Relaxed structures: GeSiN2O

Biaxial strain was applied to GeSiN2O in the (100) plane. Positive strain is tensile. Indices refer to the conventional cell of the ordered crystal (P21). The atoms and the rest of the lattice relaxed, so that the only stress is the imposed one.

GeSiN2O (P21), +2.25% biaxial strain in the (100) plane, relaxed in PBE:
{"group": "P2_1", "cell": {"a": 5.365, "b": 5.142, "c": 5.551, "beta": 117.17}, "sites": [["Ge", "2a", 0.0263, 0.7738, 0.6747], ["N", "2a", 0.0988, 0.1255, 0.6656], ["N", "2a", 0.3523, 0.6037, 0.9129], ["O", "2a", 0.2252, 0.2179, 0.2039], ["Si", "2a", 0.3291, 0.2718, 0.9722]]}

GeSiN2O (P21), +2.25% biaxial strain in the (100) plane, other dimensions held, relaxed in PBE:
{"group": "P2_1", "cell": {"a": 5.435, "b": 5.142, "c": 5.551, "beta": 117.17}, "sites": [["Ge", "2a", 0.0283, 0.7732, 0.6767], ["N", "2a", 0.1022, 0.1243, 0.6649], ["N", "2a", 0.3542, 0.6035, 0.9108], ["O", "2a", 0.2189, 0.2203, 0.1986], ["Si", "2a", 0.3297, 0.2715, 0.972]]}
